CaB2O4 (Cccm)

CaB2O4 was derived from CaB2S4 (Cccm; itself a constructed crystal) by replacing S by O.

Method
Structure relaxed by r2SCAN in the program VASP. Also run on that structure: the hybrid HSE06 (VASP). Relaxed separately: PBEsol (VASP) and the machine-learned potential MACE-MPA-0.

Computing times, on virtual CPUs of a shared Intel Xeon server
Method | k-points | One run
r2SCAN (VASP) | 7×7×3 | 4.4 min on 1 CPU
PBEsol (VASP) | 7×7×3 | 2.3 min on 1 CPU
LAK (VASP) | 7×7×3 | 4.1 min on 2 CPUs
MS-PBEl (VASP) | 7×7×3 | 2.7 min on 2 CPUs
DSH (VASP) | 4×4×2 | 2.8 min on 16 CPUs
HSE06 (VASP) | 4×4×2 | 3.7 min on 16 CPUs
MACE-MPA-0 | n/a | under 1 s on 1 CPU
One run is the wall time to compute the 14-atom cell from scratch, at fixed geometry with those k-points, plus any analysis of its bands, orbitals and charges, which differs between methods. One run of DSH (VASP) leaves out the run for its permittivity. Semilocal runs correct the energies, forces and stresses of HSE06 (VASP) for a coarse k-mesh, and a single run's time leaves them out.

The HSE06 k-mesh is coarse, which can put its gap about 0.05 eV off.

Structure
The crystal is orthorhombic (Cccm). Its primitive cell in POSCAR format:
CaB2O4
1.0
2.0274 -4.075 0
2.0274 4.075 0
0 0 8.1854
B O Ca
4 8 2
Direct
0.7433 0.2571 0
0.2567 0.7429 0
0.2571 0.7433 0.5
0.7429 0.2567 0.5
0 0.5 0.1327
0 0.5 0.8673
0.5 0 0.3673
0.5 0 0.6327
0.3596 0.126 0
0.6404 0.874 0
0.126 0.3596 0.5
0.874 0.6404 0.5
0 0 0.25
0 0 0.75

Properties
Property | r2SCAN | HSE06 | PBEsol | MACE-MPA-0
Band gap (eV) | 6.10 | 7.45 | 5.61 | n/a
Formation energy (eV/atom) | −2.847 | n/a | −2.737 | −2.772
Volume per atom (Å³) | 9.66 | n/a | 9.57 | 10.02
Mean static permittivity | n/a | n/a | 7.9 | n/a
Bulk modulus (GPa) | 118 | n/a | 114 | 102
Harmonic-mean electron mass (m_e) | 1.165 | 1.018 | 1.144 | n/a

In r2SCAN the gap is nearly direct; the valence edge is mainly O p; the conduction edge is mainly Ca d. The hybrid DSH in the program VASP disagrees on the band gap, giving 9.55 eV.

Experiment
A sample of this composition has been made, with a cell that fits Pbcn (Machida, 1982).

Stability
At 0 K, PBEsol finds no imaginary vibration at the zone centre.